Relaxed structures: Ti2CuAl

In Ti2CuAl, every Al atom was replaced by Ga or Ag. Each began in the structure of Ti2CuAl, and the atoms and the lattice relaxed within its symmetry.

Ti2CuAl (P4/mmm), relaxed in vdW-DF (SIESTA):
{"group": "P4/mmm", "cell": {"a": 2.865, "c": 7.716}, "sites": [["Al", "1b", 0, 0, 0.5], ["Cu", "1a", 0, 0, 0], ["Ti", "2h", 0.5, 0.5, 0.2397]]}

Ti2CuGa (P4/mmm), relaxed in PBE (Quantum ESPRESSO):
{"group": "P4/mmm", "cell": {"a": 2.834, "c": 7.487}, "sites": [["Cu", "1a", 0, 0, 0], ["Ga", "1b", 0, 0, 0.5], ["Ti", "2h", 0.5, 0.5, 0.2416]]}

Ti2CuGa (P4/mmm), relaxed in vdW-DF (SIESTA):
{"group": "P4/mmm", "cell": {"a": 2.876, "c": 7.585}, "sites": [["Cu", "1a", 0, 0, 0], ["Ga", "1b", 0, 0, 0.5], ["Ti", "2h", 0.5, 0.5, 0.2415]]}

Ti2CuAg (P4/mmm), relaxed in PBE (Quantum ESPRESSO):
{"group": "P4/mmm", "cell": {"a": 2.809, "c": 7.994}, "sites": [["Ag", "1b", 0, 0, 0.5], ["Cu", "1a", 0, 0, 0], ["Ti", "2h", 0.5, 0.5, 0.2276]]}

Ti2CuAg (P4/mmm), relaxed in r2SCAN (our DFT code):
{"group": "P4/mmm", "cell": {"a": 2.795, "c": 7.907}, "sites": [["Ag", "1b", 0, 0, 0.5], ["Cu", "1a", 0, 0, 0], ["Ti", "2h", 0.5, 0.5, 0.2264]]}

Ti2CuAg (P4/mmm), relaxed in vdW-DF (SIESTA):
{"group": "P4/mmm", "cell": {"a": 2.835, "c": 8.184}, "sites": [["Ag", "1b", 0, 0, 0.5], ["Cu", "1a", 0, 0, 0], ["Ti", "2h", 0.5, 0.5, 0.2268]]}

Ti2CuGa (P4/mmm), held on the lattice of Ti2CuAl, relaxed in PBEsol (our DFT code):
{"group": "P4/mmm", "cell": {"a": 2.8, "c": 7.51}, "sites": [["Cu", "1a", 0, 0, 0], ["Ga", "1b", 0, 0, 0.5], ["Ti", "2h", 0.5, 0.5, 0.2407]]}

Ti2CuGa (P4/mmm), held on the lattice of Ti2CuAl, relaxed in PBE (Quantum ESPRESSO):
{"group": "P4/mmm", "cell": {"a": 2.832, "c": 7.599}, "sites": [["Cu", "1a", 0, 0, 0], ["Ga", "1b", 0, 0, 0.5], ["Ti", "2h", 0.5, 0.5, 0.2417]]}

Ti2CuGa (P4/mmm), held on the lattice of Ti2CuAl, relaxed in vdW-DF (SIESTA):
{"group": "P4/mmm", "cell": {"a": 2.864, "c": 7.718}, "sites": [["Cu", "1a", 0, 0, 0], ["Ga", "1b", 0, 0, 0.5], ["Ti", "2h", 0.5, 0.5, 0.2415]]}
